Relaxed structures: TaSn2S3Se3

Sheets with different numbers of layers were taken from layered TaSn2S3Se3, stacked as in the bulk. Each sheet stands free in vacuum, and its atoms and in-plane lattice relaxed.

A sheet of TaSn2S3Se3 (Cm), 1 layer, relaxed in PBE+D3(BJ):
9
Lattice="10.0831 -0.0043 0 -0.6453 3.5535 0 0 0 16.2135" pbc="T T F"
Se 2.178 0.396 6.426
Se 8.454 1.535 6.571
S 5.222 2.784 6.86
Sn 0.026 0.005 8.075
Sn 2.911 2.364 8.092
Ta 6.5 1.18 8.298
S 0.741 1.97 9.561
S 7.279 3.157 9.591
Se 4.44 0.806 9.762

A sheet of TaSn2S3Se3 (Cm), 2 layers, relaxed in PBE+D3(BJ):
18
Lattice="10.0902 -0.0029 0 -0.6452 3.5532 0 0 0 22.0601" pbc="T T F"
Se 2.149 0.39 6.421
Se 8.484 1.541 6.567
S 5.202 2.78 6.793
Sn 0.017 0.003 8.11
Sn 2.901 2.362 8.064
Ta 6.491 1.179 8.215
S 7.233 3.149 9.546
S 0.758 1.973 9.579
Se 4.443 0.807 9.713
Se 8.72 1.583 12.4
Se 5.011 2.745 12.445
S 2.272 0.413 12.618
Ta 2.977 2.376 13.959
Sn 0.01 0.002 14.051
Sn 6.576 1.194 14.08
S 4.309 0.783 15.374
Se 0.98 2.013 15.605
S 7.313 3.163 15.55
